Computed properties of Cd4SO3 (Pm-3m)

Cd4SO3 was modelled from CdO (Fm-3m) by replacing 25% of the O by S in an ordered pattern.

PBEsol: plane-wave DFT (our DFT code), gave the structure
MACE-MPA-0: machine-learned potential, relaxed for itself
r2SCAN: meta-GGA DFT (our DFT code), relaxed for itself

Computing times, on virtual CPUs of a shared Intel Xeon (Granite Rapids) server
Method | k-points | One run
PBEsol (our DFT code) | 8×8×8 | 34 s on 1 CPU
r2SCAN (our DFT code) | 8×8×8 | 34 s on 1 CPU
MACE-MPA-0 | n/a | under 1 s on 1 CPU
One run is the wall time to compute the 8-atom cell from scratch, at fixed geometry with those k-points, plus any analysis of its bands, orbitals and charges, which differs between methods.

A machine-learned potential finds that this structure, once disturbed, distorts and gains at least 133 meV per atom. The density of states is a broadened average over interpolated bands, and can be 20% or more from the value at the Fermi level itself. The orbitals' densities at the program's own Fermi level add up to more than the PBEsol density of states. Two such values in three are over 10% too low, and some by half. The formation energy's elemental references include the S8 molecule.

data_Cd4SO3
_symmetry_space_group_name_H-M 'Pm-3m'
_symmetry_Int_Tables_number 221
_cell_length_a 4.893
_cell_length_b 4.893
_cell_length_c 4.893
_cell_angle_alpha 90
_cell_angle_beta 90
_cell_angle_gamma 90
loop_
_atom_site_label
_atom_site_fract_x
_atom_site_fract_y
_atom_site_fract_z
S1 0.5 0.5 0.5
O1 0 0 0.5
Cd1 0 0 0
Cd2 0 0.5 0.5

Property | Method and value
Band gap (eV) | PBEsol gives 0.00, r2SCAN gives 0.38
Formation energy (eV/atom) | PBEsol gives −0.799, MACE-MPA-0 gives −0.876
Volume per atom (Å³) | PBEsol gives 14.64, MACE-MPA-0 gives 15.33, r2SCAN gives 14.87
Bulk modulus (GPa) | PBEsol gives 120, MACE-MPA-0 gives 115, r2SCAN gives 121
Density of states within 0.4 eV of E_F (states/eV per atom) | PBEsol gives 0.02
Shear modulus (GPa) | PBEsol gives 46, MACE-MPA-0 gives 41, r2SCAN gives 48

It has no band gap in PBEsol, and the states at the Fermi level are mainly Cd s and O p. Local-orbital LDA in the program SIESTA disagrees on the formation energy, giving −1.121 eV/atom.

At 0 K, PBEsol finds no imaginary vibration at the zone centre.